Ir5Ru3 (P4/mmm)

This crystal was modelled from Ir5Rh3 (P4/mmm) by replacing Rh by Ru.

Method
The geometry is from r2SCAN (our DFT code, 500 eV cutoff) under symmetry constraints. Single-point runs followed with RPA@r2SCAN (VASP). Values from the hybrid HSE06 (our DFT code) and PBEsol (our DFT code) follow a separate relaxation.

Computing times, on virtual CPUs of a shared Intel Xeon server
Method | k-points | One run
r2SCAN (our DFT code) | 13×13×2 | 83 s on 1 CPU
PBEsol (our DFT code) | 13×13×2 | 56 s on 1 CPU
r2SCAN+rVV10 (our DFT code) | 13×13×2 | 36 s on 1 CPU
HSE06 (our DFT code) | 11×11×2 | 61 s on 4 CPUs
HISS (our DFT code) | 11×11×2 | 62 s on 4 CPUs
RPA@r2SCAN (VASP) | n/a | not given
One run is the wall time to compute the 8-atom cell from scratch, at fixed geometry with those k-points, plus any analysis of its bands, orbitals and charges, which differs between methods. The RPA's time for a cell covers about twenty starts of its program, on the primitive cell and several k-meshes, which count as one run.

The RPA's numerical error is about 5 meV per atom in a crystal with a clear gap and 15 in one without, or at times three times that, so it doesn't resolve smaller differences. HSE06 tends to make a metal's bands too wide and its moments too large, so a GGA is often nearer to measurement. The density of states is a broadened average over interpolated bands, and can be 20% or more from the value at the Fermi level itself.

Structure
The crystal is tetragonal (P4/mmm). Its primitive cell in extended XYZ format, in Å:
8
Lattice="2.6985 0 0 0 2.6985 0 0 0 15.3068" pbc="T T T"
Ru 0 0 0
Ru 1.349 1.349 5.736
Ru 1.349 1.349 9.571
Ir 0 0 7.653
Ir 0 0 3.863
Ir 0 0 11.444
Ir 1.349 1.349 1.886
Ir 1.349 1.349 13.421

Properties
Property | Method and value
Formation energy (eV/atom) | r2SCAN gives −0.036, HSE06 gives −0.029, PBEsol gives −0.033, RPA@r2SCAN gives −0.036
Volume per atom (Å³) | r2SCAN gives 13.93, HSE06 gives 13.69, PBEsol gives 13.77
Bulk modulus (GPa) | PBEsol gives 374
Density of states at E_F (states/eV per atom) | r2SCAN gives 0.86, HSE06 gives 0.65, PBEsol gives 0.88
Shear modulus (GPa) | PBEsol gives 250
Debye temperature from elasticity (K) | PBEsol gives 498
Highest phonon at Γ (cm⁻¹) | r2SCAN gives 240, HSE06 gives 252, PBEsol gives 243

It has no band gap in r2SCAN, and the states at the Fermi level are mainly Ir d and Ru d. It has none in HSE06 or HISS either. The machine-learned potential SevenNet-l3i5 disagrees on the shear modulus, giving 125 GPa.

Stability
At 0 K, r2SCAN finds no imaginary vibration at the zone centre.